Relaxed structures: InAlAsSb

One point defect at a time was put into InAlAsSb: Al vacancy (site 3 of 3); Sb vacancy (next to 2 Al and 2 In). The perfect cell has 24 atoms. Its lattice was held, and the atoms relaxed.

InAlAsSb (Pm), relaxed in r2SCAN:
{"group": "Pm", "cell": {"a": 7.502, "b": 4.338, "c": 10.615, "beta": 90.08}, "sites": [["Al", "1a", 0.9861, 0, 0.0071], ["Al", "1b", 0.1517, 0.5, 0.6711], ["Al", "1b", 0.5144, 0.5, 0.9869], ["As", "1a", 0.6714, 0, 0.9239], ["As", "1a", 0.9928, 0, 0.2402], ["As", "1b", 0.847, 0.5, 0.5872], ["In", "1a", 0.3189, 0, 0.3257], ["In", "1a", 0.6813, 0, 0.6726], ["In", "1b", 0.8466, 0.5, 0.3372], ["Sb", "1a", 0.3219, 0, 0.5903], ["Sb", "1b", 0.1623, 0.5, 0.9225], ["Sb", "1b", 0.5056, 0.5, 0.2353]]}

InAlAsSb (Pm), relaxed in PBEsol:
{"group": "Pm", "cell": {"a": 7.474, "b": 4.326, "c": 10.571, "beta": 90.04}, "sites": [["Al", "1a", 0.986, 0, 0.0071], ["Al", "1b", 0.1521, 0.5, 0.6711], ["Al", "1b", 0.5144, 0.5, 0.9864], ["As", "1a", 0.6711, 0, 0.9236], ["As", "1a", 0.9924, 0, 0.2409], ["As", "1b", 0.8463, 0.5, 0.5872], ["In", "1a", 0.319, 0, 0.3255], ["In", "1a", 0.6814, 0, 0.6724], ["In", "1b", 0.8465, 0.5, 0.3375], ["Sb", "1a", 0.3224, 0, 0.5901], ["Sb", "1b", 0.1624, 0.5, 0.923], ["Sb", "1b", 0.5058, 0.5, 0.2353]]}

A neutral Al vacancy (site 3 of 3) in InAlAsSb (Pm), 24-atom cell, relaxed in r2SCAN:
23
Lattice="-7.5025 -4.3384 0.005 7.5025 -4.3384 -0.005 -0.0071 4.3384 10.615" pbc="T T T"
Al 3.62 -2.169 0.144
Al 3.588 -6.508 0.179
Sb -1.243 -6.508 0.845
As -5.081 -4.351 0.84
As 2.422 -4.326 0.835
Sb -1.311 -2.169 0.977
Al -1.121 -6.508 3.52
In 2.405 -4.27 3.541
In 2.405 -0.068 3.541
Sb -2.293 -4.172 4.211
Sb -2.293 -0.166 4.211
As -6.318 -2.169 4.38
As 0.953 -2.169 4.365
In -2.349 -4.304 7.031
In 1.184 -2.169 7.007
In -2.349 -0.034 7.031
In 1.145 2.169 7.029
As 0.051 -4.336 8.096
Sb -3.782 -2.169 8.108
Sb 3.789 -2.169 8.102
As 0.051 -0.002 8.096
Al -7.457 -0.029 10.601
Al 0.046 0.029 10.595

A neutral Al vacancy (site 3 of 3) in InAlAsSb (Pm), 24-atom cell, relaxed in PBEsol:
23
Lattice="-7.4741 -4.3263 0.0026 7.4741 -4.3263 -0.0026 -0.0036 4.3263 10.571" pbc="T T T"
Al 0.038 -4.278 0.003
Al 0.038 -0.048 0.003
Al 3.596 -6.489 0.175
Al 3.602 -2.163 0.153
As -5.062 -4.334 0.839
As 2.412 -4.318 0.836
Sb -1.244 -6.489 0.853
Sb -1.31 -2.163 1.098
Al -1.146 -6.489 3.53
In 2.413 -4.253 3.538
In 2.413 -0.074 3.538
Sb -2.237 -4.067 4.144
Sb -2.237 -0.26 4.144
As 0.9 -2.163 4.325
As -6.294 -2.163 4.355
In -2.334 -4.285 6.963
In 1.175 -2.163 6.968
In -2.334 -0.041 6.963
In 1.136 2.163 6.995
Sb 3.782 -2.163 8.042
As 0.045 -4.324 8.069
Sb -3.766 -2.163 8.067
As 0.045 -0.002 8.069

A neutral Sb vacancy (next to 2 Al and 2 In) in InAlAsSb (Pm), 24-atom cell, relaxed in r2SCAN:
23
Lattice="-7.5025 -4.3384 0.005 7.5025 -4.3384 -0.005 -0.0071 4.3384 10.615" pbc="T T T"
Al 3.614 -6.5 0.082
Al 3.614 -2.176 0.082
As -5.04 -4.338 0.83
As 2.461 -4.338 0.819
Sb -1.255 -6.488 0.864
Sb -1.255 -2.189 0.864
In 2.312 -4.338 3.466
Al 6.544 -2.466 3.472
Al -0.959 -1.872 3.477
In -4.769 -4.338 3.649
As -6.301 -2.191 4.486
As 1.201 -2.148 4.481
Sb -2.51 0 4.509
In -2.502 -4.338 6.333
In 1.116 -2.257 7.176
In 1.116 2.257 7.176
In -2.479 0 7.37
As -0.257 -4.338 8.011
Sb -3.755 -2.342 8.043
Sb 3.747 -1.996 8.038
As 0.03 0 8.101
Al -7.437 0 10.53
Al 0.104 0 10.561

A neutral Sb vacancy (next to 2 Al and 2 In) in InAlAsSb (Pm), 24-atom cell, relaxed in PBEsol:
23
Lattice="-7.4741 -4.3263 0.0026 7.4741 -4.3263 -0.0026 -0.0036 4.3263 10.571" pbc="T T T"
Al 3.613 -6.463 0.065
Al 3.613 -2.19 0.065
As -5.02 -4.326 0.774
As 2.445 -4.326 0.834
Sb -1.261 -6.464 0.914
Sb -1.261 -2.188 0.914
In 2.293 -4.326 3.483
In -4.839 -4.326 3.57
Al 6.422 -2.328 3.569
Al -1.052 -1.998 3.572
As -6.292 -2.186 4.489
As 1.182 -2.14 4.486
Sb -2.521 0 4.512
In -2.314 -4.326 5.948
In 1.158 -2.25 7.178
In 1.158 2.25 7.178
In -2.506 0 7.352
As -0.264 -4.326 7.992
Sb -3.649 -2.46 7.966
Sb 3.825 -1.866 7.963
As 0.028 0 8.07
Al -7.426 0 10.523
Al 0.089 0 10.537
